Relaxed structures: Sr3Mg2Ag2Bi4

Biaxial strain was applied to Sr3Mg2Ag2Bi4 in the (0001) plane. Positive strain is tensile. Indices refer to the conventional cell of the ordered crystal (P-3m1). The atoms and the rest of the lattice relaxed, so that the only stress is the imposed one.

Sr3Mg2Ag2Bi4 (P-3m1), relaxed in vdW-DF2 (VASP):
{"group": "P-3m1", "cell": {"a": 5.035, "c": 17.156}, "sites": [["Ag", "2d", "1/3", "2/3", 0.8661], ["Bi", "2d", "1/3", "2/3", 0.131], ["Bi", "2d", "1/3", "2/3", 0.6159], ["Mg", "2d", "1/3", "2/3", 0.4396], ["Sr", "1a", 0, 0, 0], ["Sr", "2c", 0, 0, 0.2638]]}

Sr3Mg2Ag2Bi4 (P-3m1), -2.4% biaxial strain in the (0001) plane, relaxed in r2SCAN (VASP):
{"group": "P-3m1", "cell": {"a": 4.753, "c": 16.976}, "sites": [["Ag", "2d", "1/3", "2/3", 0.8647], ["Bi", "2d", "1/3", "2/3", 0.13], ["Bi", "2d", "1/3", "2/3", 0.6161], ["Mg", "2d", "1/3", "2/3", 0.4412], ["Sr", "1a", 0, 0, 0], ["Sr", "2c", 0, 0, 0.263]]}

Sr3Mg2Ag2Bi4 (P-3m1), -2.4% biaxial strain in the (0001) plane, relaxed in PBEsol (VASP):
{"group": "P-3m1", "cell": {"a": 4.719, "c": 16.719}, "sites": [["Ag", "2d", "1/3", "2/3", 0.8611], ["Bi", "2d", "1/3", "2/3", 0.1276], ["Bi", "2d", "1/3", "2/3", 0.6188], ["Mg", "2d", "1/3", "2/3", 0.4409], ["Sr", "1a", 0, 0, 0], ["Sr", "2c", 0, 0, 0.2619]]}

Sr3Mg2Ag2Bi4 (P-3m1), -2.4% biaxial strain in the (0001) plane, relaxed in vdW-DF2 (VASP):
{"group": "P-3m1", "cell": {"a": 4.914, "c": 17.424}, "sites": [["Ag", "2d", "1/3", "2/3", 0.851], ["Bi", "2d", "1/3", "2/3", 0.1252], ["Bi", "2d", "1/3", "2/3", 0.6154], ["Mg", "2d", "1/3", "2/3", 0.4406], ["Sr", "1a", 0, 0, 0], ["Sr", "2c", 0, 0, 0.2635]]}

Sr3Mg2Ag2Bi4 (P-3m1), -1.2% biaxial strain in the (0001) plane, relaxed in r2SCAN (VASP):
{"group": "P-3m1", "cell": {"a": 4.811, "c": 16.841}, "sites": [["Ag", "2d", "1/3", "2/3", 0.8655], ["Bi", "2d", "1/3", "2/3", 0.1302], ["Bi", "2d", "1/3", "2/3", 0.6164], ["Mg", "2d", "1/3", "2/3", 0.4405], ["Sr", "1a", 0, 0, 0], ["Sr", "2c", 0, 0, 0.2629]]}

Sr3Mg2Ag2Bi4 (P-3m1), -1.2% biaxial strain in the (0001) plane, relaxed in PBEsol (VASP):
{"group": "P-3m1", "cell": {"a": 4.777, "c": 16.562}, "sites": [["Ag", "2d", "1/3", "2/3", 0.863], ["Bi", "2d", "1/3", "2/3", 0.1282], ["Bi", "2d", "1/3", "2/3", 0.6192], ["Mg", "2d", "1/3", "2/3", 0.4399], ["Sr", "1a", 0, 0, 0], ["Sr", "2c", 0, 0, 0.2617]]}

Sr3Mg2Ag2Bi4 (P-3m1), -1.2% biaxial strain in the (0001) plane, relaxed in vdW-DF2 (VASP):
{"group": "P-3m1", "cell": {"a": 4.975, "c": 17.286}, "sites": [["Ag", "2d", "1/3", "2/3", 0.865], ["Bi", "2d", "1/3", "2/3", 0.1305], ["Bi", "2d", "1/3", "2/3", 0.6158], ["Mg", "2d", "1/3", "2/3", 0.4402], ["Sr", "1a", 0, 0, 0], ["Sr", "2c", 0, 0, 0.2638]]}

Sr3Mg2Ag2Bi4 (P-3m1), +1.2% biaxial strain in the (0001) plane, relaxed in r2SCAN (VASP):
{"group": "P-3m1", "cell": {"a": 4.928, "c": 16.571}, "sites": [["Ag", "2d", "1/3", "2/3", 0.8662], ["Bi", "2d", "1/3", "2/3", 0.1302], ["Bi", "2d", "1/3", "2/3", 0.6172], ["Mg", "2d", "1/3", "2/3", 0.439], ["Sr", "1a", 0, 0, 0], ["Sr", "2c", 0, 0, 0.2626]]}

Sr3Mg2Ag2Bi4 (P-3m1), +1.2% biaxial strain in the (0001) plane, relaxed in PBEsol (VASP):
{"group": "P-3m1", "cell": {"a": 4.893, "c": 16.248}, "sites": [["Ag", "2d", "1/3", "2/3", 0.8639], ["Bi", "2d", "1/3", "2/3", 0.1281], ["Bi", "2d", "1/3", "2/3", 0.6201], ["Mg", "2d", "1/3", "2/3", 0.438], ["Sr", "1a", 0, 0, 0], ["Sr", "2c", 0, 0, 0.2613]]}

Sr3Mg2Ag2Bi4 (P-3m1), +1.2% biaxial strain in the (0001) plane, relaxed in vdW-DF2 (VASP):
{"group": "P-3m1", "cell": {"a": 5.096, "c": 17.03}, "sites": [["Ag", "2d", "1/3", "2/3", 0.8665], ["Bi", "2d", "1/3", "2/3", 0.1311], ["Bi", "2d", "1/3", "2/3", 0.6161], ["Mg", "2d", "1/3", "2/3", 0.4389], ["Sr", "1a", 0, 0, 0], ["Sr", "2c", 0, 0, 0.2639]]}

Sr3Mg2Ag2Bi4 (P-3m1), +2.4% biaxial strain in the (0001) plane, relaxed in r2SCAN (VASP):
{"group": "P-3m1", "cell": {"a": 4.987, "c": 16.435}, "sites": [["Ag", "2d", "1/3", "2/3", 0.8663], ["Bi", "2d", "1/3", "2/3", 0.1301], ["Bi", "2d", "1/3", "2/3", 0.6176], ["Mg", "2d", "1/3", "2/3", 0.4383], ["Sr", "1a", 0, 0, 0], ["Sr", "2c", 0, 0, 0.2624]]}

Sr3Mg2Ag2Bi4 (P-3m1), +2.4% biaxial strain in the (0001) plane, relaxed in PBEsol (VASP):
{"group": "P-3m1", "cell": {"a": 4.951, "c": 16.083}, "sites": [["Ag", "2d", "1/3", "2/3", 0.8646], ["Bi", "2d", "1/3", "2/3", 0.1282], ["Bi", "2d", "1/3", "2/3", 0.6207], ["Mg", "2d", "1/3", "2/3", 0.4369], ["Sr", "1a", 0, 0, 0], ["Sr", "2c", 0, 0, 0.2612]]}

Sr3Mg2Ag2Bi4 (P-3m1), +2.4% biaxial strain in the (0001) plane, relaxed in vdW-DF2 (VASP):
{"group": "P-3m1", "cell": {"a": 5.156, "c": 16.902}, "sites": [["Ag", "2d", "1/3", "2/3", 0.8668], ["Bi", "2d", "1/3", "2/3", 0.1313], ["Bi", "2d", "1/3", "2/3", 0.6163], ["Mg", "2d", "1/3", "2/3", 0.4383], ["Sr", "1a", 0, 0, 0], ["Sr", "2c", 0, 0, 0.264]]}

Sr3Mg2Ag2Bi4 (P-3m1), +2.4% biaxial strain in the (0001) plane, other dimensions held, relaxed in r2SCAN (VASP):
{"group": "P-3m1", "cell": {"a": 4.987, "c": 16.704}, "sites": [["Ag", "2d", "1/3", "2/3", 0.8663], ["Bi", "2d", "1/3", "2/3", 0.1304], ["Bi", "2d", "1/3", "2/3", 0.6166], ["Mg", "2d", "1/3", "2/3", 0.4391], ["Sr", "1a", 0, 0, 0], ["Sr", "2c", 0, 0, 0.2628]]}

Sr3Mg2Ag2Bi4 (P-3m1), +2.4% biaxial strain in the (0001) plane, other dimensions held, relaxed in PBEsol (VASP):
{"group": "P-3m1", "cell": {"a": 4.951, "c": 16.406}, "sites": [["Ag", "2d", "1/3", "2/3", 0.8644], ["Bi", "2d", "1/3", "2/3", 0.1284], ["Bi", "2d", "1/3", "2/3", 0.6194], ["Mg", "2d", "1/3", "2/3", 0.4381], ["Sr", "1a", 0, 0, 0], ["Sr", "2c", 0, 0, 0.2616]]}

Sr3Mg2Ag2Bi4 (P-3m1), +2.4% biaxial strain in the (0001) plane, other dimensions held, relaxed in vdW-DF2 (VASP):
{"group": "P-3m1", "cell": {"a": 5.156, "c": 17.159}, "sites": [["Ag", "2d", "1/3", "2/3", 0.8668], ["Bi", "2d", "1/3", "2/3", 0.1316], ["Bi", "2d", "1/3", "2/3", 0.6156], ["Mg", "2d", "1/3", "2/3", 0.4391], ["Sr", "1a", 0, 0, 0], ["Sr", "2c", 0, 0, 0.2642]]}
